Relaxed structures: MgC2

In MgC2, one Mg atom in 16 was replaced by Br, Rh or Er. All runs used one cell of 48 atoms, in which the atoms and the lattice relaxed.

Br substituting for Mg in MgC2 (P42/mnm), 1 in 16, spin-polarized, relaxed in HSE06 (our DFT code) (doubtful: the cell's symmetry or starting geometry may have kept it from a lower structure):
{"group": "Immm", "cell": {"a": 10.054, "b": 11.058, "c": 11.2}, "sites": [["Br", "2a", 0, 0, 0], ["C", "4g", 0, 0.1896, 0], ["C", "4g", 0, 0.3018, 0], ["C", "4h", 0, 0.1947, 0.5], ["C", "4h", 0, 0.3069, 0.5], ["C", "8l", 0, 0.0561, 0.2758], ["C", "8l", 0, 0.4438, 0.2502], ["C", "8m", 0.2394, 0.5, 0.4441], ["C", "8m", 0.244, 0.5, 0.0556], ["C", "16o", 0.25, 0.2516, 0.1945], ["Mg", "2b", 0, 0.5, 0.5], ["Mg", "2c", 0, 0, 0.5], ["Mg", "2d", 0, 0.5, 0], ["Mg", "8l", 0, 0.2502, 0.2702], ["Mg", "8m", 0.2498, 0, 0.2502], ["Mg", "8n", 0.2476, 0.2607, 0]]}

Br substituting for Mg in MgC2 (P42/mnm), 1 in 16, spin-polarized, relaxed in PBEsol (VASP) (doubtful: the cell's symmetry or starting geometry may have kept it from a lower structure):
{"group": "Immm", "cell": {"a": 9.954, "b": 11.048, "c": 11.176}, "sites": [["Br", "2a", 0, 0, 0], ["C", "4g", 0, 0.1894, 0], ["C", "4g", 0, 0.3029, 0], ["C", "4h", 0, 0.1939, 0.5], ["C", "4h", 0, 0.3074, 0.5], ["C", "8l", 0, 0.0567, 0.2758], ["C", "8l", 0, 0.4432, 0.2492], ["C", "8m", 0.2388, 0.5, 0.4434], ["C", "8m", 0.2447, 0.5, 0.0562], ["C", "16o", 0.2499, 0.2482, 0.3062], ["Mg", "2b", 0, 0.5, 0.5], ["Mg", "2c", 0, 0, 0.5], ["Mg", "2d", 0, 0.5, 0], ["Mg", "8l", 0, 0.2503, 0.2689], ["Mg", "8m", 0.2494, 0, 0.2501], ["Mg", "8n", 0.2485, 0.2619, 0]]}

Br substituting for Mg in MgC2 (P42/mnm), 1 in 16, spin-polarized, relaxed in r2SCAN (our DFT code) (doubtful: the cell's symmetry or starting geometry may have kept it from a lower structure):
{"group": "Immm", "cell": {"a": 10.043, "b": 11.082, "c": 11.221}, "sites": [["Br", "2a", 0, 0, 0], ["C", "4g", 0, 0.1901, 0], ["C", "4g", 0, 0.3024, 0], ["C", "4h", 0, 0.1946, 0.5], ["C", "4h", 0, 0.3069, 0.5], ["C", "8l", 0, 0.0561, 0.2758], ["C", "8l", 0, 0.4438, 0.2497], ["C", "8m", 0.2378, 0.5, 0.4441], ["C", "8m", 0.2441, 0.5, 0.0556], ["C", "16o", 0.2499, 0.2483, 0.3056], ["Mg", "2b", 0, 0.5, 0.5], ["Mg", "2c", 0, 0, 0.5], ["Mg", "2d", 0, 0.5, 0], ["Mg", "8l", 0, 0.2503, 0.2708], ["Mg", "8m", 0.2499, 0, 0.2501], ["Mg", "8n", 0.2474, 0.2617, 0]]}

Br substituting for Mg in MgC2 (P42/mnm), 1 in 16, spin-polarized, relaxed in LDA (our DFT code) (doubtful: the cell's symmetry or starting geometry may have kept it from a lower structure):
{"group": "Immm", "cell": {"a": 9.824, "b": 10.946, "c": 11.065}, "sites": [["Br", "2a", 0, 0, 0], ["C", "4g", 0, 0.1898, 0], ["C", "4g", 0, 0.3034, 0], ["C", "4h", 0, 0.1938, 0.5], ["C", "4h", 0, 0.3075, 0.5], ["C", "8l", 0, 0.0568, 0.2758], ["C", "8l", 0, 0.4432, 0.249], ["C", "8m", 0.2387, 0.5, 0.4433], ["C", "8m", 0.2449, 0.5, 0.0563], ["C", "16o", 0.2498, 0.2482, 0.3063], ["Mg", "2b", 0, 0.5, 0.5], ["Mg", "2c", 0, 0, 0.5], ["Mg", "2d", 0, 0.5, 0], ["Mg", "8l", 0, 0.2503, 0.2692], ["Mg", "8m", 0.2493, 0, 0.2501], ["Mg", "8n", 0.2484, 0.2626, 0]]}

Br substituting for Mg in MgC2 (P42/mnm), 1 in 16, spin-polarized, relaxed in GAM (VASP) (doubtful: the cell's symmetry or starting geometry may have kept it from a lower structure):
{"group": "Immm", "cell": {"a": 10.382, "b": 11.106, "c": 11.245}, "sites": [["Br", "2a", 0, 0, 0], ["C", "4g", 0, 0.1897, 0], ["C", "4g", 0, 0.3029, 0], ["C", "4h", 0, 0.1942, 0.5], ["C", "4h", 0, 0.3075, 0.5], ["C", "8l", 0, 0.0566, 0.2767], ["C", "8l", 0, 0.4433, 0.2515], ["C", "8m", 0.2372, 0.5, 0.4436], ["C", "8m", 0.242, 0.5, 0.0561], ["C", "16o", 0.25, 0.2514, 0.194], ["Mg", "2b", 0, 0.5, 0.5], ["Mg", "2c", 0, 0, 0.5], ["Mg", "2d", 0, 0.5, 0], ["Mg", "8l", 0, 0.2502, 0.274], ["Mg", "8m", 0.2488, 0.5, 0.2498], ["Mg", "8n", 0.2438, 0.26, 0]]}

Br substituting for Mg in MgC2 (P42/mnm), 1 in 16, spin-polarized, relaxed in r2SCAN+rVV10 (our DFT code) (doubtful: the cell's symmetry or starting geometry may have kept it from a lower structure):
{"group": "Immm", "cell": {"a": 9.987, "b": 11.064, "c": 11.2}, "sites": [["Br", "2a", 0, 0, 0], ["C", "4g", 0, 0.19, 0], ["C", "4g", 0, 0.3025, 0], ["C", "4h", 0, 0.1944, 0.5], ["C", "4h", 0, 0.307, 0.5], ["C", "8l", 0, 0.0562, 0.2754], ["C", "8l", 0, 0.4437, 0.2492], ["C", "8m", 0.2378, 0.5, 0.444], ["C", "8m", 0.2444, 0.5, 0.0557], ["C", "16o", 0.25, 0.2517, 0.1943], ["Mg", "2b", 0, 0.5, 0.5], ["Mg", "2c", 0, 0, 0.5], ["Mg", "2d", 0, 0.5, 0], ["Mg", "8l", 0, 0.2502, 0.2696], ["Mg", "8m", 0.2498, 0, 0.2501], ["Mg", "8n", 0.248, 0.2615, 0]]}

Rh substituting for Mg in MgC2 (P42/mnm), 1 in 16, spin-polarized, relaxed in HSE06 (our DFT code) (doubtful: the cell's symmetry or starting geometry may have kept it from a lower structure):
{"group": "Immm", "cell": {"a": 9.804, "b": 11.029, "c": 11.131}, "sites": [["C", "4g", 0, 0.1836, 0], ["C", "4g", 0, 0.2968, 0], ["C", "4h", 0, 0.195, 0.5], ["C", "4h", 0, 0.3075, 0.5], ["C", "8l", 0, 0.0563, 0.2547], ["C", "8l", 0, 0.4438, 0.2531], ["C", "8m", 0.2339, 0, 0.0563], ["C", "8m", 0.2472, 0.5, 0.0558], ["C", "16o", 0.2497, 0.2503, 0.1942], ["Mg", "2b", 0, 0.5, 0.5], ["Mg", "2c", 0, 0, 0.5], ["Mg", "2d", 0, 0.5, 0], ["Mg", "8l", 0, 0.25, 0.2501], ["Mg", "8m", 0.2475, 0, 0.2497], ["Mg", "8n", 0.2478, 0.2516, 0], ["Rh", "2a", 0, 0, 0]]}

Rh substituting for Mg in MgC2 (P42/mnm), 1 in 16, spin-polarized, relaxed in PBEsol (VASP) (doubtful: the cell's symmetry or starting geometry may have kept it from a lower structure):
{"group": "Immm", "cell": {"a": 9.706, "b": 11.004, "c": 11.105}, "sites": [["C", "4g", 0, 0.1817, 0], ["C", "4g", 0, 0.2966, 0], ["C", "4h", 0, 0.1941, 0.5], ["C", "4h", 0, 0.308, 0.5], ["C", "8l", 0, 0.0571, 0.2491], ["C", "8l", 0, 0.4431, 0.2523], ["C", "8m", 0.2326, 0, 0.0571], ["C", "8m", 0.2481, 0.5, 0.0565], ["C", "16o", 0.2498, 0.2499, 0.1935], ["Mg", "2b", 0, 0.5, 0.5], ["Mg", "2c", 0, 0, 0.5], ["Mg", "2d", 0, 0.5, 0], ["Mg", "8l", 0, 0.2502, 0.2434], ["Mg", "8m", 0.2485, 0, 0.2496], ["Mg", "8n", 0.2497, 0.2496, 0], ["Rh", "2a", 0, 0, 0]]}

Rh substituting for Mg in MgC2 (P42/mnm), 1 in 16, spin-polarized, relaxed in r2SCAN (our DFT code) (doubtful: the cell's symmetry or starting geometry may have kept it from a lower structure):
{"group": "Immm", "cell": {"a": 9.779, "b": 11.049, "c": 11.152}, "sites": [["C", "4g", 0, 0.183, 0], ["C", "4g", 0, 0.2965, 0], ["C", "4h", 0, 0.1949, 0.5], ["C", "4h", 0, 0.3074, 0.5], ["C", "8l", 0, 0.0564, 0.2537], ["C", "8l", 0, 0.4437, 0.2526], ["C", "8m", 0.2348, 0, 0.0564], ["C", "8m", 0.2474, 0.5, 0.0558], ["C", "16o", 0.2497, 0.2502, 0.1942], ["Mg", "2b", 0, 0.5, 0.5], ["Mg", "2c", 0, 0, 0.5], ["Mg", "2d", 0, 0.5, 0], ["Mg", "8l", 0, 0.25, 0.2482], ["Mg", "8m", 0.2479, 0, 0.2496], ["Mg", "8n", 0.2485, 0.2514, 0], ["Rh", "2a", 0, 0, 0]]}

Rh substituting for Mg in MgC2 (P42/mnm), 1 in 16, spin-polarized, relaxed in LDA (our DFT code) (doubtful: the cell's symmetry or starting geometry may have kept it from a lower structure):
{"group": "Immm", "cell": {"a": 9.583, "b": 10.901, "c": 10.994}, "sites": [["C", "4g", 0, 0.1821, 0], ["C", "4g", 0, 0.2972, 0], ["C", "4h", 0, 0.1939, 0.5], ["C", "4h", 0, 0.308, 0.5], ["C", "8l", 0, 0.0572, 0.2475], ["C", "8l", 0, 0.443, 0.2521], ["C", "8m", 0.233, 0, 0.0572], ["C", "8m", 0.2486, 0.5, 0.0566], ["C", "16o", 0.2498, 0.2498, 0.1934], ["Mg", "2b", 0, 0.5, 0.5], ["Mg", "2c", 0, 0, 0.5], ["Mg", "2d", 0, 0.5, 0], ["Mg", "8l", 0, 0.2502, 0.2421], ["Mg", "8m", 0.2489, 0, 0.2496], ["Mg", "8n", 0.2496, 0.2506, 0.5], ["Rh", "2a", 0, 0, 0]]}

Rh substituting for Mg in MgC2 (P42/mnm), 1 in 16, spin-polarized, relaxed in GAM (VASP) (doubtful: the cell's symmetry or starting geometry may have kept it from a lower structure):
{"group": "Immm", "cell": {"a": 10.033, "b": 11.097, "c": 11.197}, "sites": [["C", "4g", 0, 0.1839, 0], ["C", "4g", 0, 0.298, 0], ["C", "4h", 0, 0.1946, 0.5], ["C", "4h", 0, 0.308, 0.5], ["C", "8l", 0, 0.0568, 0.2576], ["C", "8l", 0, 0.4434, 0.2545], ["C", "8m", 0.2337, 0, 0.0568], ["C", "8m", 0.2461, 0.5, 0.0562], ["C", "16o", 0.2495, 0.2502, 0.1938], ["Mg", "2b", 0, 0.5, 0.5], ["Mg", "2c", 0, 0, 0.5], ["Mg", "2d", 0, 0.5, 0], ["Mg", "8l", 0, 0.2501, 0.2568], ["Mg", "8m", 0.2469, 0, 0.2498], ["Mg", "8n", 0.2431, 0.2512, 0], ["Rh", "2a", 0, 0, 0]]}

Rh substituting for Mg in MgC2 (P42/mnm), 1 in 16, spin-polarized, relaxed in r2SCAN+rVV10 (our DFT code) (doubtful: the cell's symmetry or starting geometry may have kept it from a lower structure):
{"group": "Immm", "cell": {"a": 9.733, "b": 11.03, "c": 11.131}, "sites": [["C", "4g", 0, 0.183, 0], ["C", "4g", 0, 0.2967, 0], ["C", "4h", 0, 0.1947, 0.5], ["C", "4h", 0, 0.3075, 0.5], ["C", "8l", 0, 0.0565, 0.253], ["C", "8l", 0, 0.4436, 0.2524], ["C", "8m", 0.2353, 0, 0.0565], ["C", "8m", 0.2476, 0.5, 0.056], ["C", "16o", 0.2497, 0.2502, 0.1941], ["Mg", "2b", 0, 0.5, 0.5], ["Mg", "2c", 0, 0, 0.5], ["Mg", "2d", 0, 0.5, 0], ["Mg", "8l", 0, 0.25, 0.2473], ["Mg", "8m", 0.2481, 0, 0.2497], ["Mg", "8n", 0.249, 0.2512, 0], ["Rh", "2a", 0, 0, 0]]}
